Crystal record: Rb4ZnCdPbSn (Cm)

This crystal was modelled from K4Zn2PbSn (Amm2) by replacing 50% of the Zn by Cd in an ordered pattern, then replacing K by Rb.

VASP relaxed the cell in HSE06, with PBE PAW potentials (Zn, Rb_sv, Cd, Sn_d, Pb_d), a 450 eV cutoff, Gaussian smearing of 0.02 eV, 25% exact exchange screened at 0.2 1/Å, and energies, forces and stresses corrected to twice the k-points along each axis by r2SCAN's change. That geometry also served for G0W0@r2SCAN (VASP).

Computing times, on virtual CPUs of a shared AMD EPYC server
Method | k-points | One run
HSE06 (VASP) | 2×2×2 | not given
r2SCAN (VASP) | 4×4×4 | not given
r2SCAN+rVV10 (VASP) | 4×4×4 | not given
TASK (GPAW) | 4×4×4 | 5.6 min on 8 CPUs
PBE0 (VASP) | 2×2×2 | not given
G0W0@r2SCAN (VASP) | 2×2×2 | not given
evGW0@r2SCAN (VASP) | 2×2×2 | not given
One run is the wall time to compute the 8-atom cell from scratch, at fixed geometry with those k-points, plus any analysis of its bands, orbitals and charges, which differs between methods. Semilocal runs correct the energies, forces and stresses of HSE06 (VASP) for a coarse k-mesh, and a single run's time leaves them out.

The G0W0@r2SCAN gap is rough, as its basis and k-mesh aren't fully converged. Spin-orbit coupling is left out of the properties listed below, though the crystal holds Pb. The HSE06 k-mesh is coarse, which can put its gap about 0.1 eV off.

Band gap (eV): HSE06 gives 0.59, G0W0@r2SCAN gives 0.80
Formation energy (eV/atom): HSE06 gives −0.179
Volume per atom (Å³): HSE06 gives 42.20

In HSE06 the gap is indirect; the valence edge is mainly Sn p and Pb p. The self-consistent evGW0@r2SCAN in the program VASP gives a band gap of 0.85 eV. LDA in the program GPAW disagrees on the band gap, giving 0.10 eV. Local-orbital optB88-vdW in the program SIESTA disagrees on the band gap, giving 0.16 eV.

At 0 K, the machine-learned potential PET-MAD-S 1.6 finds no imaginary vibration in a supercell of 64 atoms.

data_Rb4ZnCdPbSn
_symmetry_space_group_name_H-M 'Cm'
_symmetry_Int_Tables_number 8
_cell_length_a 8.672
_cell_length_b 11.537
_cell_length_c 6.751
_cell_angle_alpha 90
_cell_angle_beta 90.94
_cell_angle_gamma 90
loop_
_atom_site_label
_atom_site_fract_x
_atom_site_fract_y
_atom_site_fract_z
Rb1 0.4919 0.3307 0.9998
Rb2 0.1982 0.3289 0.5002
Cd1 0.341 0 0.252
Zn1 0.3401 0 0.7485
Sn1 0.0951 0 0.5123
Pb1 0.5921 0 0.9871